Relaxed structures: In4NP3

In In4NP3, one In atom in 16 (next to 4 P) was replaced by Si, Ge or Ru. All runs used one cell of 32 atoms, in which the atoms and the lattice relaxed.

Si substituting for In (next to 4 P) in In4NP3 (Amm2), 1 in 16, relaxed in r2SCAN:
{"group": "Imm2", "cell": {"a": 8.011, "b": 15.947, "c": 11.286}, "sites": [["In", "2a", 0, 0, 0.5247], ["In", "2b", 0, 0.5, 0.5274], ["In", "2b", 0, 0.5, 0.9977], ["In", "4d", 0, 0.2488, 0.5244], ["In", "4d", 0, 0.2521, 0.9954], ["In", "8e", 0.2216, 0.1252, 0.7426], ["In", "8e", 0.227, 0.3774, 0.735], ["N", "4d", 0, 0.1244, 0.6271], ["N", "4d", 0, 0.3749, 0.6238], ["P", "4c", 0.2333, 0, 0.8862], ["P", "4c", 0.2441, 0, 0.3744], ["P", "4d", 0, 0.1149, 0.1121], ["P", "4d", 0, 0.3759, 0.1334], ["P", "8e", 0.2427, 0.2472, 0.3722], ["Si", "2a", 0, 0, 0.9973]]}

Si substituting for In (next to 4 P) in In4NP3 (Amm2), 1 in 16, relaxed in PBEsol:
{"group": "Imm2", "cell": {"a": 7.977, "b": 15.872, "c": 11.237}, "sites": [["In", "2a", 0, 0, 0.475], ["In", "2b", 0, 0.5, 0.0026], ["In", "2b", 0, 0.5, 0.4728], ["In", "4d", 0, 0.2488, 0.4754], ["In", "4d", 0, 0.2524, 0.0048], ["In", "8e", 0.2215, 0.1251, 0.2572], ["In", "8e", 0.2271, 0.3774, 0.2651], ["N", "4d", 0, 0.1244, 0.3732], ["N", "4d", 0, 0.3748, 0.3765], ["P", "4c", 0.2343, 0, 0.1138], ["P", "4c", 0.2434, 0, 0.6256], ["P", "4d", 0, 0.1154, 0.8876], ["P", "4d", 0, 0.376, 0.8663], ["P", "8e", 0.242, 0.2471, 0.6278], ["Si", "2a", 0, 0, 0.0026]]}

Ge substituting for In (next to 4 P) in In4NP3 (Amm2), 1 in 16, relaxed in r2SCAN:
{"group": "Imm2", "cell": {"a": 8.027, "b": 15.984, "c": 11.309}, "sites": [["Ge", "2a", 0, 0, 0.0028], ["In", "2a", 0, 0, 0.4755], ["In", "2b", 0, 0.5, 0.0024], ["In", "2b", 0, 0.5, 0.4723], ["In", "4d", 0, 0.2492, 0.4758], ["In", "4d", 0, 0.2521, 0.0047], ["In", "8e", 0.2222, 0.1256, 0.2586], ["In", "8e", 0.226, 0.377, 0.2637], ["N", "4d", 0, 0.1246, 0.3734], ["N", "4d", 0, 0.3749, 0.3756], ["P", "4c", 0.2396, 0, 0.1172], ["P", "4c", 0.2443, 0, 0.6255], ["P", "4d", 0, 0.1179, 0.884], ["P", "4d", 0, 0.3758, 0.8678], ["P", "8e", 0.243, 0.2478, 0.6275]]}

Ge substituting for In (next to 4 P) in In4NP3 (Amm2), 1 in 16, relaxed in PBEsol:
{"group": "Imm2", "cell": {"a": 7.993, "b": 15.909, "c": 11.261}, "sites": [["Ge", "2a", 0, 0, 0.0027], ["In", "2a", 0, 0, 0.4752], ["In", "2b", 0, 0.5, 0.0027], ["In", "2b", 0, 0.5, 0.4724], ["In", "4d", 0, 0.2491, 0.4755], ["In", "4d", 0, 0.2523, 0.0049], ["In", "8e", 0.2221, 0.1255, 0.2585], ["In", "8e", 0.226, 0.377, 0.2638], ["N", "4d", 0, 0.1246, 0.3736], ["N", "4d", 0, 0.3748, 0.3759], ["P", "4c", 0.2407, 0, 0.1175], ["P", "4c", 0.2436, 0, 0.6256], ["P", "4d", 0, 0.1184, 0.8835], ["P", "4d", 0, 0.3759, 0.8675], ["P", "8e", 0.2423, 0.2477, 0.6275]]}

Ru substituting for In (next to 4 P) in In4NP3 (Amm2), 1 in 16, relaxed in r2SCAN:
{"group": "Imm2", "cell": {"a": 8.05, "b": 15.937, "c": 11.267}, "sites": [["In", "2a", 0, 0, 0.5234], ["In", "2b", 0, 0.5, 0.5219], ["In", "2b", 0, 0.5, 0.9962], ["In", "4d", 0, 0.2496, 0.5237], ["In", "4d", 0, 0.2531, 0.9965], ["In", "8e", 0.2209, 0.1243, 0.7418], ["In", "8e", 0.226, 0.3763, 0.7349], ["N", "4d", 0, 0.1248, 0.6263], ["N", "4d", 0, 0.3751, 0.6238], ["P", "4c", 0.2272, 0, 0.8874], ["P", "4c", 0.2443, 0, 0.3735], ["P", "4d", 0, 0.1159, 0.1132], ["P", "4d", 0, 0.3768, 0.134], ["P", "8e", 0.2436, 0.2482, 0.3732], ["Ru", "2a", 0, 0, 0.0019]]}

Ru substituting for In (next to 4 P) in In4NP3 (Amm2), 1 in 16, relaxed in PBEsol:
{"group": "Imm2", "cell": {"a": 8.02, "b": 15.851, "c": 11.21}, "sites": [["In", "2a", 0, 0, 0.4764], ["In", "2b", 0, 0.5, 0.0047], ["In", "2b", 0, 0.5, 0.4791], ["In", "4d", 0, 0.2496, 0.476], ["In", "4d", 0, 0.2536, 0.0034], ["In", "8e", 0.2206, 0.124, 0.2581], ["In", "8e", 0.2258, 0.3761, 0.2655], ["N", "4d", 0, 0.1247, 0.374], ["N", "4d", 0, 0.3751, 0.3767], ["P", "4c", 0.226, 0, 0.1118], ["P", "4c", 0.2434, 0, 0.6268], ["P", "4d", 0, 0.1161, 0.8867], ["P", "4d", 0, 0.3773, 0.8654], ["P", "8e", 0.2431, 0.2483, 0.6266], ["Ru", "2a", 0, 0, 0.9971]]}
